Crystal record: In6SeS3 (Pm)

This crystal was derived from In3Se2 (R-3m) by replacing 75% of the Se by S in an ordered pattern.

Method
r2SCAN: meta-GGA DFT (our DFT code), gave the structure
HISS: hybrid DFT (our DFT code), relaxed for itself
PBEsol: plane-wave DFT (our DFT code), relaxed for itself

Computing times, on virtual CPUs of a shared AMD EPYC server
Method | k-points | One run
r2SCAN (our DFT code) | 11×6×5 | 4.2 min on 1 CPU
PBEsol (our DFT code) | 11×6×5 | 2.8 min on 1 CPU
HISS (our DFT code) | 10×6×5 | 3 min on 12 CPUs
One run is the wall time to compute the 10-atom cell from scratch, at fixed geometry with those k-points, plus any analysis of its bands, orbitals and charges, which differs between methods.

The formation energy's elemental references include the S8 molecule. HISS tends to make a metal's bands too wide and its moments too large, so a GGA is often nearer to measurement. HISS is a doubly range-separated hybrid on PBE, with exact exchange only at middle range. The density of states is a broadened average over interpolated bands, and can be 20% or more from the value at the Fermi level itself.

Structure
data_In6SeS3
_symmetry_space_group_name_H-M 'Pm'
_symmetry_Int_Tables_number 6
_cell_length_a 6.832
_cell_length_b 3.957
_cell_length_c 9.664
_cell_angle_alpha 90
_cell_angle_beta 103.53
_cell_angle_gamma 90
loop_
_atom_site_label
_atom_site_fract_x
_atom_site_fract_y
_atom_site_fract_z
S1 0.0921 0.5 0.7775
S2 0.5872 0 0.7657
S3 0.9136 0.5 0.2358
Se1 0.4082 0 0.2203
In1 0.9891 0 0.9989
In2 0.5062 0.5 0.9911
In3 0.8028 0 0.3848
In4 0.2904 0.5 0.3865
In5 0.2038 0 0.6226
In6 0.7067 0.5 0.6169

Properties
Property | r2SCAN | HISS | PBEsol
Formation energy (eV/atom) | −0.501 | n/a | −0.390
Volume per atom (Å³) | 25.40 | 25.20 | 24.34
Density of states within 0.4 eV of E_F (states/eV per atom) | 0.18 | 0.13 | 0.24

It has no band gap in r2SCAN, and the states at the Fermi level are mainly In s, In p and S p. It has none in HISS either. N12 in the program VASP disagrees on the formation energy, giving −0.249 eV/atom.

Stability
At 0 K, r2SCAN finds no imaginary vibration at the zone centre.